Relaxed structures: Ir2AuZn3

Films of Ir2AuZn3 were cut with (110) or (101) faces. Each has the bulk's composition, and bare surfaces. Indices refer to the conventional cell of the ordered crystal (P4/mmm). On the cubic axes of the simpler crystal in which Ir and Au aren't told apart, (110) is of the type {110} and (101) is of the type {310}. The in-plane lattice was held at the bulk's, and all atoms relaxed.

The (101) surface of Ir2AuZn3 (P4/mmm), 11.6 Å film, relaxed in r2SCAN:
24
Lattice="9.4047 0 0 0 3.0928 0 0 0 23.6735" pbc="T T F"
Zn 0.829 1.546 6.731
Ir 5.508 0 6.793
Au 8.223 0 7.129
Zn 3.588 1.546 7.33
Ir 1.831 0 8.422
Zn 6.454 1.546 8.51
Ir 4.524 0 9.371
Zn 9.382 1.546 9.393
Au 7.407 0 10.425
Zn 2.666 1.546 10.406
Ir 0.762 0 11.335
Zn 5.305 1.546 11.257
Ir 3.546 0 12.338
Zn 8.407 1.546 12.416
Au 6.305 0 13.248
Zn 1.642 1.546 13.268
Ir 9.189 0 14.303
Zn 4.331 1.546 14.28
Zn 7.259 1.546 15.164
Ir 2.477 0 15.251
Zn 0.72 1.546 16.344
Au 5.49 0 16.545
Ir 8.204 0 16.881
Zn 3.479 1.546 16.943

The (101) surface of Ir2AuZn3 (P4/mmm), 11.6 Å film, relaxed in PBEsol:
24
Lattice="9.3536 0 0 0 3.0794 0 0 0 23.6735" pbc="T T F"
Zn 0.847 1.54 6.729
Ir 5.5 0 6.834
Au 8.204 0 7.198
Zn 3.561 1.54 7.327
Ir 1.817 0 8.445
Zn 6.447 1.54 8.55
Ir 4.492 0 9.364
Zn 9.306 1.54 9.385
Zn 2.652 1.54 10.415
Au 7.37 0 10.454
Zn 5.28 1.54 11.248
Ir 0.756 0 11.33
Ir 3.528 0 12.344
Zn 8.358 1.54 12.425
Au 6.268 0 13.219
Zn 1.633 1.54 13.259
Ir 9.146 0 14.31
Zn 4.332 1.54 14.289
Zn 7.191 1.54 15.124
Ir 2.468 0 15.228
Zn 0.723 1.54 16.346
Au 5.434 0 16.475
Ir 8.138 0 16.84
Zn 3.438 1.54 16.945
